Computed properties of CaCuAl6 (P4/mmm)

CaCuAl6 was modelled from CaPdAl6 (P4/mmm) by replacing Pd by Cu.

How was it computed?
Our DFT code relaxed the cell in r2SCAN, with our DFT code's soft PAW datasets, plane waves to 500 eV, Gaussian smearing of 0.1 eV. A copy was also relaxed with the hybrid HSE06 (our DFT code).

Computing times, on virtual CPUs of a shared AMD EPYC server
Method | k-points | One run
r2SCAN (our DFT code) | 10×10×5 | 43 s on 1 CPU
LAK (VASP) | 10×10×5 | not given
HSE06 (our DFT code) | 8×8×4 | 39 s on 4 CPUs
One run is the wall time to compute the 8-atom cell from scratch, at fixed geometry with those k-points, plus any analysis of its bands, orbitals and charges, which differs between methods.

The resistivity is only the part that phonons cause in a perfect, ordered crystal, by the Boltzmann equation with harmonic phonons and no thermal expansion. In tests, half of 74 compounds measured 1.1 to 2 times r2SCAN's value, or 1.2 to 2.1 times PBEsol's, in part from their defects. A quarter measured more, carbides often several times as much, and a few about a third less than was computed. The mean over directions is the inverse of the mean conductivity, and is near a polycrystal's value. HSE06 tends to make a metal's bands too wide and its moments too large, so a GGA is often nearer to measurement.

Where are the atoms?
The crystal is tetragonal (P4/mmm). Its primitive cell in JSON:
{"lattice_angstrom": [[4.1816, 0.0, 0.0], [0.0, 4.1816, 0.0], [0.0, 0.0, 8.5683]], "species": ["Al", "Al", "Al", "Al", "Al", "Al", "Ca", "Cu"], "fractional": [[0.5, 0.5, 0.1491], [0.5, 0.5, 0.8509], [0.0, 0.5, 0.3366], [0.0, 0.5, 0.6634], [0.5, 0.0, 0.3366], [0.5, 0.0, 0.6634], [0.0, 0.0, 0.0], [0.0, 0.0, 0.5]]}

What is known of its stability?
At 0 K, r2SCAN finds no imaginary vibration in a supercell of 144 atoms.

What does the calculation predict?
Method | Formation energy (eV/atom) | Volume per atom (Å³) | Resistivity from phonons at 300 K (mean over directions), in μΩ cm | Bulk modulus (GPa)
r2SCAN | −0.221 | 18.73 | 11.8 | n/a
HSE06 | −0.197 | 18.89 | n/a | 72

It has no band gap in r2SCAN. It has none in HSE06 either. GAM in the program VASP disagrees on the formation energy, giving 0.334 eV/atom.